Relaxed structures: Bi2STeI2

In a sheet of Bi2STeI2, one I atom in 12 (site 2 of 2) was replaced by Se or Br. All runs used one cell of 36 atoms, in which the atoms and the in-plane lattice relaxed.

A sheet of Bi2STeI2, relaxed in r2SCAN:
36
Lattice="-7.5684 12.8658 0 -7.5684 -12.8658 0 0 0 16.8879" pbc="T T F"
Te -5.195 -8.577 6.606
I -8.947 -6.433 6.56
Te -5.195 -4.289 6.606
I -8.947 -2.144 6.56
I -1.378 -2.144 6.56
Te -12.763 0 6.606
Te -5.195 0 6.606
I -8.947 2.144 6.56
I -1.378 2.144 6.56
Te -5.195 4.289 6.606
I -8.947 6.433 6.56
Te -5.195 8.577 6.606
Bi -7.496 -8.577 8.543
Bi -4.12 -6.433 8.457
Bi -7.496 -4.289 8.543
Bi -11.688 -2.144 8.457
Bi -4.12 -2.144 8.457
Bi -15.064 0 8.543
Bi -7.496 0 8.543
Bi -11.688 2.144 8.457
Bi -4.12 2.144 8.457
Bi -7.496 4.289 8.543
Bi -4.12 6.433 8.457
Bi -7.496 8.577 8.543
S -6.395 -10.721 9.874
S -6.395 -6.433 9.874
S -6.395 -2.144 9.874
S -6.395 2.144 9.874
S -6.395 6.433 9.874
S -6.395 10.721 9.874
I -10.237 -4.289 10.473
I -2.668 -4.289 10.473
I -10.237 0 10.473
I -2.668 0 10.473
I -10.237 4.289 10.473
I -2.668 4.289 10.473

Se substituting for I (site 2 of 2) in a sheet of Bi2STeI2, 1 in 12, relaxed in r2SCAN:
36
Lattice="-7.509 12.8106 0 -7.509 -12.8106 0 0 0 16.8879" pbc="T T F"
I -8.89 -6.447 6.468
I -1.381 -2.093 6.468
I -1.409 2.135 6.507
Te -5.074 -8.569 6.582
Te -5.122 -4.3 6.552
I -8.865 -2.045 6.551
Te -12.583 0.028 6.582
Te -5.245 0.039 6.644
Te -5.245 4.232 6.644
I -8.865 6.315 6.551
Te -5.122 8.57 6.552
Se -8.831 2.135 7.006
Bi -4.065 -6.41 8.436
Bi -4.131 -2.154 8.434
Bi -11.575 -2.131 8.436
Bi -11.422 2.135 8.428
Bi -4.131 6.424 8.434
Bi -7.424 -8.575 8.487
Bi -7.426 -4.28 8.516
Bi -14.933 0.034 8.487
Bi -4.09 2.135 8.491
Bi -7.426 8.55 8.516
Bi -7.556 0.151 8.567
Bi -7.556 4.119 8.567
S -6.358 -10.675 9.833
S -6.341 -6.428 9.837
S -6.341 10.698 9.837
S -6.299 -2.308 9.891
S -6.299 6.578 9.891
S -6.309 2.135 9.98
I -10.115 -4.27 10.444
I -2.606 -4.27 10.444
I -2.64 -0.027 10.453
I -2.64 4.297 10.453
I -10.256 -0.007 10.557
I -10.256 4.277 10.557

Se substituting for I (site 2 of 2) in a sheet of Bi2STeI2, 1 in 12, relaxed in PBEsol:
36
Lattice="-7.3908 12.6075 0 -7.3908 -12.6075 0 0 0 16.8879" pbc="T T F"
I -8.757 -6.334 6.5
Te -5.054 -4.236 6.548
I -1.367 -2.071 6.5
I -1.391 2.101 6.521
Te -5.054 8.438 6.548
Te -4.996 -8.431 6.573
I -8.732 -2.029 6.568
Te -12.387 0.026 6.573
Te -5.166 0.041 6.614
Te -5.166 4.161 6.614
I -8.732 6.232 6.568
Se -8.699 2.101 6.968
Bi -3.99 -6.307 8.439
Bi -11.38 -2.098 8.439
Bi -4.051 -2.107 8.414
Bi -11.209 2.101 8.399
Bi -4.051 6.31 8.414
Bi -7.311 -8.444 8.51
Bi -7.33 -4.211 8.526
Bi -14.702 0.039 8.51
Bi -4.012 2.101 8.469
Bi -7.33 8.413 8.526
Bi -7.435 0.129 8.578
Bi -7.435 4.074 8.578
S -6.246 -10.506 9.866
S -6.245 -6.327 9.872
S -6.216 -2.225 9.9
S -6.216 6.427 9.9
S -6.245 10.529 9.872
S -6.206 2.101 9.994
I -9.967 -4.216 10.429
I -2.576 -4.189 10.429
I -2.592 -0.025 10.428
I -2.592 4.228 10.428
I -10.064 -0.012 10.532
I -10.064 4.215 10.532

Br substituting for I (site 2 of 2) in a sheet of Bi2STeI2, 1 in 12, relaxed in r2SCAN:
36
Lattice="-7.548 12.8373 0 -7.548 -12.8373 0 0 0 16.8879" pbc="T T F"
I -8.925 -6.417 6.536
I -8.928 -2.102 6.544
I -1.376 -2.141 6.536
I -1.374 2.14 6.537
I -8.928 6.381 6.544
Te -5.155 -8.562 6.594
Te -5.18 -4.273 6.588
Te -12.703 0.004 6.594
Te -5.208 0.017 6.599
Te -5.208 4.262 6.599
Te -5.18 8.552 6.588
Br -8.905 2.14 6.851
Bi -4.103 -6.413 8.443
Bi -11.651 -2.145 8.443
Bi -4.113 -2.129 8.44
Bi -4.113 6.408 8.44
Bi -7.469 -8.556 8.519
Bi -7.482 -4.273 8.526
Bi -15.017 -0.002 8.519
Bi -11.637 2.14 8.468
Bi -4.105 2.14 8.452
Bi -7.482 8.552 8.526
Bi -7.489 0.015 8.564
Bi -7.489 4.264 8.564
S -6.368 -10.698 9.862
S -6.386 -6.408 9.857
S -6.381 -2.135 9.871
S -6.359 2.14 9.901
S -6.381 6.414 9.871
S -6.386 10.687 9.857
I -10.211 -4.296 10.463
I -2.663 -4.262 10.463
I -10.231 -0.015 10.497
I -2.638 -0.001 10.463
I -10.231 4.294 10.497
I -2.638 4.28 10.463

Br substituting for I (site 2 of 2) in a sheet of Bi2STeI2, 1 in 12, relaxed in PBEsol:
36
Lattice="-7.4259 12.6483 0 -7.4259 -12.6483 0 0 0 16.8879" pbc="T T F"
Te -5.078 -8.434 6.579
I -8.787 -6.322 6.555
Te -5.1 -4.209 6.576
I -8.789 -2.08 6.558
I -1.361 -2.11 6.555
Te -12.504 0.002 6.579
Te -5.12 0.016 6.583
I -1.358 2.108 6.555
Te -5.12 4.2 6.583
I -8.789 6.296 6.558
Te -5.1 8.425 6.576
Br -8.775 2.108 6.844
Bi -4.024 -6.318 8.432
Bi -11.45 -2.115 8.432
Bi -4.032 -2.096 8.429
Bi -11.432 2.108 8.448
Bi -4.023 2.108 8.44
Bi -4.032 6.313 8.429
Bi -7.359 -8.43 8.535
Bi -7.374 -4.208 8.54
Bi -14.784 -0.002 8.535
Bi -7.374 8.424 8.54
Bi -7.379 0.015 8.569
Bi -7.379 4.201 8.569
S -6.262 -10.54 9.887
S -6.283 -6.314 9.884
S -6.282 -2.099 9.895
S -6.26 2.108 9.92
S -6.282 6.315 9.895
S -6.283 10.53 9.884
I -10.04 -4.232 10.444
I -2.614 -4.2 10.444
I -2.589 -0.001 10.443
I -2.589 4.217 10.443
I -10.053 -0.015 10.471
I -10.053 4.231 10.471
